Relaxed structures: AgAlO2

In AgAlO2, one Al atom in 8 was replaced by Ru, W or Pt. All runs used one cell of 32 atoms, in which the atoms and the lattice relaxed.

Ru substituting for Al in AgAlO2 (P63/mmc), 1 in 8, spin-polarized, relaxed in r2SCAN (our DFT code):
{"group": "P-3m1", "cell": {"a": 5.82, "c": 12.282}, "sites": [["Ag", "2d", "1/3", "2/3", 0.7492], ["Ag", "6i", 0.1672, 0.3344, 0.251], ["Al", "1b", 0, 0, 0.5], ["Al", "3e", 0, 0.5, 0], ["Al", "3f", 0, 0.5, 0.5], ["O", "2d", "1/3", "2/3", 0.5771], ["O", "2d", "1/3", "2/3", 0.9207], ["O", "6i", 0.1665, 0.333, 0.4229], ["O", "6i", 0.1769, 0.3537, 0.0795], ["Ru", "1a", 0, 0, 0]]}

Ru substituting for Al in AgAlO2 (P63/mmc), 1 in 8, spin-polarized, relaxed in PBEsol (our DFT code):
{"group": "P-3m1", "cell": {"a": 5.798, "c": 12.265}, "sites": [["Ag", "2d", "1/3", "2/3", 0.7496], ["Ag", "6i", 0.1674, 0.3348, 0.2517], ["Al", "1b", 0, 0, 0.5], ["Al", "3e", 0, 0.5, 0], ["Al", "3f", 0, 0.5, 0.5], ["O", "2d", "1/3", "2/3", 0.578], ["O", "2d", "1/3", "2/3", 0.9217], ["O", "6i", 0.1666, 0.3331, 0.4224], ["O", "6i", 0.1743, 0.3485, 0.081], ["Ru", "1a", 0, 0, 0]]}

Ru substituting for Al in AgAlO2 (P63/mmc), 1 in 8, spin-polarized, relaxed in BEEF-vdW (VASP):
{"group": "P-3m1", "cell": {"a": 5.898, "c": 12.519}, "sites": [["Ag", "2d", "1/3", "2/3", 0.7494], ["Ag", "6i", 0.1674, 0.3348, 0.2518], ["Al", "1b", 0, 0, 0.5], ["Al", "3e", 0, 0.5, 0], ["Al", "3f", 0, 0.5, 0.5], ["O", "2d", "1/3", "2/3", 0.5764], ["O", "2d", "1/3", "2/3", 0.9227], ["O", "6i", 0.1666, 0.3331, 0.4239], ["O", "6i", 0.1753, 0.3505, 0.0793], ["Ru", "1a", 0, 0, 0]]}

W substituting for Al in AgAlO2 (P63/mmc), 1 in 8, spin-polarized, relaxed in r2SCAN (our DFT code):
{"group": "P-3m1", "cell": {"a": 5.828, "c": 12.439}, "sites": [["Ag", "2d", "1/3", "2/3", 0.7488], ["Ag", "6i", 0.1678, 0.3357, 0.2534], ["Al", "1b", 0, 0, 0.5], ["Al", "3e", 0, 0.5, 0], ["Al", "3f", 0, 0.5, 0.5], ["O", "2d", "1/3", "2/3", 0.5766], ["O", "2d", "1/3", "2/3", 0.9231], ["O", "6i", 0.1666, 0.3332, 0.424], ["O", "6i", 0.1762, 0.3524, 0.08], ["W", "1a", 0, 0, 0]]}

W substituting for Al in AgAlO2 (P63/mmc), 1 in 8, spin-polarized, relaxed in PBEsol (our DFT code):
{"group": "P-3m1", "cell": {"a": 5.81, "c": 12.431}, "sites": [["Ag", "2d", "1/3", "2/3", 0.7491], ["Ag", "6i", 0.1679, 0.3357, 0.2542], ["Al", "1b", 0, 0, 0.5], ["Al", "3e", 0, 0.5, 0], ["Al", "3f", 0, 0.5, 0.5], ["O", "2d", "1/3", "2/3", 0.5773], ["O", "2d", "1/3", "2/3", 0.9244], ["O", "6i", 0.1666, 0.3332, 0.4237], ["O", "6i", 0.1739, 0.3478, 0.0813], ["W", "1a", 0, 0, 0]]}

W substituting for Al in AgAlO2 (P63/mmc), 1 in 8, spin-polarized, relaxed in BEEF-vdW (VASP):
{"group": "P-3m1", "cell": {"a": 5.912, "c": 12.725}, "sites": [["Ag", "2d", "1/3", "2/3", 0.7484], ["Ag", "6i", 0.1675, 0.335, 0.2545], ["Al", "1b", 0, 0, 0.5], ["Al", "3e", 0, 0.5, 0], ["Al", "3f", 0, 0.5, 0.5], ["O", "2d", "1/3", "2/3", 0.5755], ["O", "2d", "1/3", "2/3", 0.925], ["O", "6i", 0.1667, 0.3333, 0.4254], ["O", "6i", 0.1743, 0.3487, 0.0782], ["W", "1a", 0, 0, 0]]}

Pt substituting for Al in AgAlO2 (P63/mmc), 1 in 8, spin-polarized, relaxed in r2SCAN (our DFT code):
{"group": "P-3m1", "cell": {"a": 5.817, "c": 12.44}, "sites": [["Ag", "2d", "1/3", "2/3", 0.7488], ["Ag", "6i", 0.1676, 0.3351, 0.2532], ["Al", "1b", 0, 0, 0.5], ["Al", "3e", 0, 0.5, 0], ["Al", "3f", 0, 0.5, 0.5], ["O", "2d", "1/3", "2/3", 0.5772], ["O", "2d", "1/3", "2/3", 0.9216], ["O", "6i", 0.1667, 0.3334, 0.424], ["O", "6i", 0.1767, 0.3535, 0.0795], ["Pt", "1a", 0, 0, 0]]}

Pt substituting for Al in AgAlO2 (P63/mmc), 1 in 8, spin-polarized, relaxed in PBEsol (our DFT code):
{"group": "P-3m1", "cell": {"a": 5.815, "c": 12.359}, "sites": [["Ag", "2d", "1/3", "2/3", 0.749], ["Ag", "6i", 0.1676, 0.3353, 0.2531], ["Al", "1b", 0, 0, 0.5], ["Al", "3e", 0, 0.5, 0], ["Al", "3f", 0, 0.5, 0.5], ["O", "2d", "1/3", "2/3", 0.5779], ["O", "2d", "1/3", "2/3", 0.9212], ["O", "6i", 0.1667, 0.3333, 0.4233], ["O", "6i", 0.1762, 0.3524, 0.0805], ["Pt", "1a", 0, 0, 0]]}

Pt substituting for Al in AgAlO2 (P63/mmc), 1 in 8, spin-polarized, relaxed in BEEF-vdW (VASP):
{"group": "P-3m1", "cell": {"a": 5.913, "c": 12.626}, "sites": [["Ag", "2d", "1/3", "2/3", 0.7488], ["Ag", "6i", 0.1675, 0.335, 0.2533], ["Al", "1b", 0, 0, 0.5], ["Al", "3e", 0, 0.5, 0], ["Al", "3f", 0, 0.5, 0.5], ["O", "2d", "1/3", "2/3", 0.5763], ["O", "2d", "1/3", "2/3", 0.9222], ["O", "6i", 0.1667, 0.3334, 0.4249], ["O", "6i", 0.1773, 0.3545, 0.0787], ["Pt", "1a", 0, 0, 0]]}

Pt substituting for Al in AgAlO2 (P63/mmc), 1 in 8, spin-polarized, relaxed in r2SCAN+rVV10 (our DFT code):
{"group": "P-3m1", "cell": {"a": 5.796, "c": 12.407}, "sites": [["Ag", "2d", "1/3", "2/3", 0.7489], ["Ag", "6i", 0.1675, 0.3349, 0.2532], ["Al", "1b", 0, 0, 0.5], ["Al", "3e", 0, 0.5, 0], ["Al", "3f", 0, 0.5, 0.5], ["O", "2d", "1/3", "2/3", 0.5774], ["O", "2d", "1/3", "2/3", 0.9215], ["O", "6i", 0.1667, 0.3334, 0.4238], ["O", "6i", 0.1769, 0.3537, 0.0799], ["Pt", "1a", 0, 0, 0]]}
